Pd4NiAgSn2 (P4/nmm)

This crystal was modelled from Pd2AuSn (Fm-3m) by making a 2 + 2 superlattice of Au and Ag (001) planes, then replacing Au by Ni.

Structure relaxed by r2SCAN in the program VASP. Relaxed separately: PBEsol (VASP).

Computing times, on virtual CPUs of a shared Intel Xeon server
Method | k-points | One run
r2SCAN (VASP) | 8×8×3 | 3.1 min on 12 CPUs
PBEsol (VASP) | 8×8×3 | 2.3 min on 6 CPUs
TPSS (VASP) | 8×8×3 | 7.5 min on 6 CPUs
One run is the wall time to compute the 16-atom cell from scratch, at fixed geometry with those k-points, plus any analysis of its bands, orbitals and charges, which differs between methods.

The cell's proportions changed by 25% as it relaxed. The properties listed below are for a state with no moment on Ni. Optical values are for the mean permittivity over polarisations, from direct transitions, broadened by 0.1 eV or more, and lack excitons, local fields and phonons. They have a k-mesh of their own (12×12×4), which can leave them a few per cent off. Free electrons have Gaussian fillings of 0.2 eV here, and an assumed damping of 0.1 eV. In tests on known metals, the reflectance of orange or red light was typically 5 points off, but up to 30 in coloured ones such as copper and gold. In tests on known crystals, the index and extinction at 193 nm were typically 0.1 off, and at times 0.6. The density of states is a broadened average over interpolated bands, and can be 20% or more from the value at the Fermi level itself.

Formation energy (eV/atom): r2SCAN gives −0.337, PBEsol gives −0.388
Volume per atom (Å³): r2SCAN gives 15.89, PBEsol gives 15.49
Reflectance at 589 nm (%): r2SCAN gives 53.7, PBEsol gives 54.0
Refractive index at 589 nm: r2SCAN gives 1.93, PBEsol gives 2.08
Extinction coefficient at 193 nm: r2SCAN gives 1.71, PBEsol gives 1.79
Density of states within 0.4 eV of E_F (states/eV per atom): r2SCAN gives 0.54, PBEsol gives 0.53

It has no band gap in r2SCAN, and the states at the Fermi level are mainly Pd d and Ni d. The machine-learned potential PET-OMat-S has no result, as it relaxes the parent to another structure.

The crystal is tetragonal (P4/nmm). Its primitive cell in extended XYZ format, in Å:
16
Lattice="0 -4.1748 0 -4.1748 0 0 0 0 -14.5838" pbc="T T T"
Pd -2.087 0 -12.761
Pd -2.087 0 -5.469
Pd 0 -2.087 -1.983
Pd 0 -2.087 -8.955
Pd 0 -2.087 -12.761
Pd 0 -2.087 -5.469
Pd -2.087 0 -1.983
Pd -2.087 0 -8.955
Sn -2.087 -2.087 -0.083
Sn -2.087 -2.087 -7.215
Sn 0 0 -3.723
Sn 0 0 -10.855
Ag 0 0 -0.073
Ag -2.087 -2.087 -10.865
Ni 0 0 -7.21
Ni -2.087 -2.087 -3.728